Sn2Cd3Te5 (R-3m)

This crystal was derived from Sn2Ge3Te5 (R-3m; itself made from GeTe by substitution) by replacing Ge by Cd.

How was it computed?
VASP relaxed the cell in r2SCAN, with PBE PAW potentials (Cd, Sn_d, Te), a 500 eV cutoff, Gaussian smearing of 0.1 eV. A copy was also relaxed with PBEsol (VASP) and the machine-learned potential PET-OMat-S.

Computing times, on virtual CPUs of a shared AMD EPYC server
Method | k-points | One run
r2SCAN (VASP) | 9×9×9 | 3 min on 16 CPUs
PBEsol (VASP) | 9×9×9 | 3 min on 8 CPUs
PET-OMat-S | n/a | under 1 s on 1 CPU
One run is the wall time to compute the 10-atom cell from scratch, at fixed geometry with those k-points, plus any analysis of its bands, orbitals and charges, which differs between methods.

A machine-learned potential finds that this structure, once disturbed, distorts and gains at least 33 meV per atom. The density of states is a broadened average over interpolated bands, and can be 20% or more from the value at the Fermi level itself.

Where are the atoms?
The crystal is trigonal (R-3m). Its primitive cell in JSON:
{"lattice_angstrom": [[-2.1934, 3.799, 0.0], [2.1934, 3.799, 0.0], [-2.1934, -1.2663, -17.8351]], "species": ["Cd", "Cd", "Cd", "Sn", "Sn", "Te", "Te", "Te", "Te", "Te"], "fractional": [[0.3972, 0.2056, 0.8085], [0.0, 0.0, 0.0], [0.6028, 0.7944, 0.1915], [0.798, 0.404, 0.6061], [0.202, 0.596, 0.3939], [0.0967, 0.8066, 0.71], [0.6993, 0.6014, 0.9021], [0.3007, 0.3986, 0.0979], [0.9033, 0.1934, 0.29], [0.5, 0.0, 0.5]]}

What does the calculation predict?
Method | Formation energy (eV/atom) | Volume per atom (Å³) | Density of states at E_F (states/eV per atom)
r2SCAN | −0.353 | 29.72 | 0.19
PBEsol | −0.282 | 28.56 | 0.23
PET-OMat-S | −0.293 | 30.36 | n/a

It has no band gap in r2SCAN, and the states at the Fermi level are mainly Te p and Sn s.

What is known of its stability?
At 0 K, PET-OMat-S finds a vibration that is very soft or unstable.